Relaxed structures: BaCuBiTe3

One point defect at a time was put into BaCuBiTe3: Cu vacancy; Bi vacancy; Cu-on-Bi antisite. The perfect cell has 36 atoms. Its lattice was held, and the atoms relaxed.

BaCuBiTe3 (P-1), relaxed in r2SCAN:
{"group": "P-1", "cell": {"a": 4.46, "b": 9.643, "c": 9.778, "alpha": 76.44, "beta": 90.0, "gamma": 90.0}, "sites": [["Ba", "2i", 0.2505, 0.8246, 0.2462], ["Bi", "2i", 0.2502, 0.3362, 0.1523], ["Cu", "2i", 0.2506, 0.9342, 0.5689], ["Te", "2i", 0.2495, 0.2105, 0.4767], ["Te", "2i", 0.2496, 0.4408, 0.8232], ["Te", "2i", 0.2498, 0.8866, 0.8624]]}

BaCuBiTe3 (P-1), relaxed in PBEsol:
{"group": "P-1", "cell": {"a": 4.394, "b": 9.496, "c": 9.572, "alpha": 77.17, "beta": 90.0, "gamma": 90.0}, "sites": [["Ba", "2i", 0.2508, 0.1705, 0.7525], ["Bi", "2i", 0.2506, 0.6615, 0.8508], ["Cu", "2i", 0.2507, 0.0661, 0.4277], ["Te", "2i", 0.2492, 0.7883, 0.5238], ["Te", "2i", 0.2493, 0.561, 0.1824], ["Te", "2i", 0.2495, 0.1128, 0.1353]]}

A neutral Cu vacancy in BaCuBiTe3 (P-1), 36-atom cell, relaxed in r2SCAN:
35
Lattice="9.6425 -4.4598 -0.0374 -2.2564 4.4598 9.5143 -9.6425 -8.9196 0.0374" pbc="T T T"
Te 8.223 -3.376 1.226
Te -1.419 -7.773 1.279
Bi 6.046 -5.579 1.344
Te -1.419 -3.348 1.295
Bi -3.612 -5.581 1.389
Bi -3.621 -10.022 1.556
Te -5.812 -7.777 1.724
Te 3.81 -7.826 1.675
Te 3.867 -3.355 1.68
Ba 1.138 -5.546 2.239
Ba 1.156 -1.149 2.287
Ba 0.971 -10.036 2.508
Cu -1.513 -7.676 4.1
Cu -1.626 -3.345 4.126
Cu -1.519 0.984 4.087
Te -2.718 -10.033 4.498
Te -3.1 -5.549 4.523
Te -3.099 -1.141 4.513
Te 0.923 -7.572 4.972
Te 0.832 -3.359 4.987
Te 0.915 0.903 4.974
Cu -0.647 -5.513 5.384
Cu -0.64 -1.182 5.374
Ba -3.401 -7.822 7.156
Ba -3.426 -3.348 7.223
Ba -3.392 1.138 7.161
Te -6.128 -1.104 7.841
Te 3.519 -1.124 7.789
Te -6.138 -5.573 7.856
Bi 1.277 1.18 8.024
Bi -8.387 -3.388 8.086
Bi 1.288 -3.363 8.112
Te -0.883 -1.117 8.183
Te -0.9 -5.574 8.272
Te -0.884 3.346 8.334

A neutral Cu vacancy in BaCuBiTe3 (P-1), 36-atom cell, relaxed in PBEsol:
35
Lattice="9.4959 -4.3941 0.0306 -2.1558 4.3941 9.3257 -9.4959 -8.7882 -0.0306" pbc="T T T"
Te -1.388 -7.658 1.223
Te -1.392 -3.3 1.239
Te 8.107 -3.327 1.237
Bi -3.58 -5.499 1.318
Bi 5.93 -5.502 1.342
Bi -3.572 -9.873 1.498
Te -5.762 -7.658 1.706
Te 3.721 -7.712 1.728
Te 3.779 -3.309 1.729
Ba 1.075 -5.462 2.214
Ba 1.091 -1.139 2.261
Ba 0.903 -9.888 2.496
Cu -1.42 -7.539 3.975
Cu -1.545 -3.297 3.996
Cu -1.421 0.949 3.962
Te -2.566 -9.887 4.397
Te -3.023 -5.466 4.406
Te -3.02 -1.123 4.397
Te 0.985 -7.442 4.893
Te 0.879 -3.315 4.905
Te 0.982 0.872 4.895
Cu -0.598 -1.169 5.318
Cu -0.613 -5.43 5.357
Ba -3.264 -7.706 6.978
Ba -3.283 -3.296 7.043
Ba -3.259 1.122 6.987
Te -5.965 -1.093 7.598
Te 3.533 -1.102 7.617
Te -5.956 -5.487 7.658
Bi -8.195 -3.337 7.915
Bi 1.319 1.165 7.923
Bi 1.338 -3.313 7.991
Te -0.829 -1.097 8.037
Te -0.851 -5.492 8.131
Te -0.843 3.298 8.187

A neutral Bi vacancy in BaCuBiTe3 (P-1), 36-atom cell, spin-polarized, relaxed in r2SCAN:
35
Lattice="9.6425 -4.4598 -0.0374 -2.2564 4.4598 9.5143 -9.6425 -8.9196 0.0374" pbc="T T T"
Te -1.38 -7.827 1.306
Te -1.394 -3.344 1.312
Te 8.233 -3.336 1.303
Bi -3.561 -9.911 1.413
Bi 6.1 -5.692 1.376
Te -5.769 -7.779 1.719
Te 3.862 -7.811 1.7
Te 3.849 -3.35 1.707
Ba 1.127 -5.589 2.23
Ba 1.15 -1.111 2.222
Ba 1.159 -10.026 2.261
Cu -1.713 -7.732 3.94
Cu -1.701 -3.43 3.944
Cu -1.595 1.123 4.09
Te -3.065 -5.574 4.519
Te -3.053 -10.037 4.557
Te -3.016 -1.117 4.555
Te 0.682 -7.8 4.98
Te 0.691 -3.356 4.98
Te 0.849 1.114 4.992
Cu -0.629 -10.082 5.466
Cu -0.676 -5.572 5.478
Cu -0.601 -1.072 5.473
Ba -3.364 -7.789 7.271
Ba -3.411 -3.339 7.285
Ba -3.42 1.091 7.323
Te -6.197 -1.114 7.419
Te 3.544 -1.115 7.819
Te -6.1 -5.568 7.854
Te -10.484 -5.575 8.205
Te -0.824 -5.572 8.22
Bi 1.441 -3.433 8.243
Te -0.839 -1.116 8.181
Bi 1.301 1.119 8.213
Bi -8.209 -3.254 8.266

A neutral Bi vacancy in BaCuBiTe3 (P-1), 36-atom cell, spin-polarized, relaxed in PBEsol:
35
Lattice="9.4959 -4.3941 0.0306 -2.1558 4.3941 9.3257 -9.4959 -8.7882 -0.0306" pbc="T T T"
Te -1.373 -12.071 1.286
Bi -3.534 -9.782 1.347
Te -1.349 -7.706 1.252
Te -1.38 -3.308 1.269
Bi 5.967 -5.584 1.377
Te -5.697 -7.657 1.728
Te 3.774 -3.3 1.75
Te 3.79 -7.704 1.767
Ba 1.101 -1.104 2.227
Ba 1.122 -9.865 2.269
Ba 1.075 -5.513 2.25
Cu -1.599 -7.709 3.891
Cu -1.602 -3.291 3.893
Cu -1.537 1.114 3.982
Te -2.959 -5.499 4.219
Te -3.036 -9.898 4.438
Te -2.982 -1.084 4.437
Te 0.868 1.097 4.919
Te 0.747 -7.678 4.974
Te 0.75 -3.328 4.966
Cu -0.624 -9.91 5.351
Cu -0.708 -5.5 5.401
Cu -0.58 -1.083 5.363
Ba -3.204 -7.658 7.065
Ba -3.264 -3.307 7.079
Te -5.996 -1.099 7.141
Ba -3.265 1.075 7.165
Te -5.92 -5.492 7.596
Te 3.575 -1.085 7.644
Te -10.272 -5.473 8.006
Te -0.76 -5.48 8.089
Bi 1.515 -3.38 8.116
Bi -7.986 -3.196 8.084
Te -0.765 -1.125 8.053
Bi 1.346 1.099 8.057

A neutral Cu-on-Bi antisite in BaCuBiTe3 (P-1), 36-atom cell, relaxed in r2SCAN:
36
Lattice="9.6425 -4.4598 -0.0374 -2.2564 4.4598 9.5143 -9.6425 -8.9196 0.0374" pbc="T T T"
Te -1.41 -7.863 1.261
Te -1.454 -3.308 1.309
Te 8.19 -3.339 1.257
Bi -3.647 -9.984 1.398
Cu -2.685 -5.597 1.424
Bi 5.975 -5.616 1.376
Te 3.796 -3.342 1.64
Te 3.758 -7.734 1.726
Te -5.867 -7.856 1.755
Ba 1.095 -1.125 2.247
Ba 1.148 -10.027 2.268
Ba 1.041 -5.572 2.264
Cu -1.614 -7.861 4.069
Cu -1.623 -3.295 4.092
Cu -1.636 1.114 4.068
Te -3.037 -5.585 4.171
Te -3.11 -10.047 4.503
Te -3.125 -1.094 4.523
Te 0.792 -7.786 4.998
Te 0.797 -3.35 4.999
Te 0.797 1.112 4.953
Cu -0.647 -10.017 5.382
Cu -0.747 -5.562 5.388
Cu -0.659 -1.135 5.391
Ba -3.396 -7.781 7.162
Ba -3.432 -3.36 7.155
Ba -3.428 1.106 7.265
Te -6.128 -5.57 7.801
Te 3.505 -1.112 7.796
Te -0.873 -5.569 8.15
Bi 1.243 1.106 8.089
Te -10.523 -5.557 8.18
Te -0.878 -1.134 8.154
Bi 1.412 -3.411 8.262
Bi -8.242 -3.277 8.292
Te -6.002 -1.125 8.486

A neutral Cu-on-Bi antisite in BaCuBiTe3 (P-1), 36-atom cell, relaxed in PBEsol:
36
Lattice="9.4959 -4.3941 0.0306 -2.1558 4.3941 9.3257 -9.4959 -8.7882 -0.0306" pbc="T T T"
Te -1.376 -7.746 1.208
Bi -3.607 -9.843 1.328
Te -1.411 -3.262 1.263
Te 8.08 -3.291 1.272
Cu -2.667 -5.515 1.406
Bi 5.873 -5.534 1.372
Te -5.77 -7.707 1.732
Te 3.723 -3.296 1.692
Te 3.701 -7.649 1.769
Ba 1.099 -9.879 2.247
Ba 1.003 -5.498 2.247
Ba 1.066 -1.099 2.232
Cu -1.556 -7.751 3.944
Cu -1.564 -3.239 3.982
Cu -1.571 1.098 3.959
Te -2.99 -5.502 4.054
Te -3.051 -9.906 4.394
Te -3.064 -1.072 4.409
Te 0.814 -7.669 4.926
Te 0.827 -3.298 4.922
Te 0.838 1.097 4.875
Cu -0.617 -9.881 5.306
Cu -0.723 -5.477 5.295
Cu -0.628 -1.105 5.313
Ba -3.246 -7.663 6.981
Ba -3.294 -3.315 6.971
Ba -3.266 1.091 7.095
Te -5.96 -5.496 7.561
Te 3.537 -1.092 7.621
Te -10.306 -5.46 7.983
Te -0.815 -5.48 8.004
Te -0.811 -1.138 8.017
Bi 1.305 1.085 7.966
Bi 1.468 -3.362 8.118
Bi -8.043 -3.224 8.087
Te -5.799 -1.107 8.314
